Relaxed structures: BiSb3Se6

In BiSb3Se6, a fraction x of the Bi atoms was replaced by As. Every composition used one cell of 20 atoms with 2 of these sites, and the atoms and the lattice relaxed.

BiSb3Se6 (Cm), relaxed in PBE+D3(BJ) (VASP):
{"group": "Cm", "cell": {"a": 7.028, "b": 4.053, "c": 18.884, "beta": 97.09}, "sites": [["Bi", "2a", 0.1993, 0, 0.6002], ["Sb", "2a", 0.1995, 0.5, 0.0995], ["Sb", "2a", 0.2994, 0.5, 0.397], ["Sb", "2a", 0.3015, 0, 0.9026], ["Se", "2a", 0.0006, 0, 0.0011], ["Se", "2a", 0.1048, 0, 0.3147], ["Se", "2a", 0.1068, 0.5, 0.8201], ["Se", "2a", 0.3942, 0, 0.1822], ["Se", "2a", 0.3954, 0.5, 0.6871], ["Se", "2a", 0.4984, 0, 0.4955]]}

AsSb3Se6 (Cm), relaxed in PBE+D3(BJ) (VASP):
{"group": "Cm", "cell": {"a": 6.863, "b": 3.959, "c": 18.665, "beta": 97.06}, "sites": [["As", "2a", 0.3012, 0.5, 0.4002], ["Sb", "2a", 0.1972, 0, 0.5914], ["Sb", "2a", 0.2005, 0.5, 0.1047], ["Sb", "2a", 0.3002, 0, 0.9008], ["Se", "2a", 0.0003, 0, 0.0028], ["Se", "2a", 0.1041, 0.5, 0.8148], ["Se", "2a", 0.109, 0, 0.326], ["Se", "2a", 0.3936, 0.5, 0.678], ["Se", "2a", 0.3966, 0, 0.1909], ["Se", "2a", 0.4974, 0, 0.4903]]}
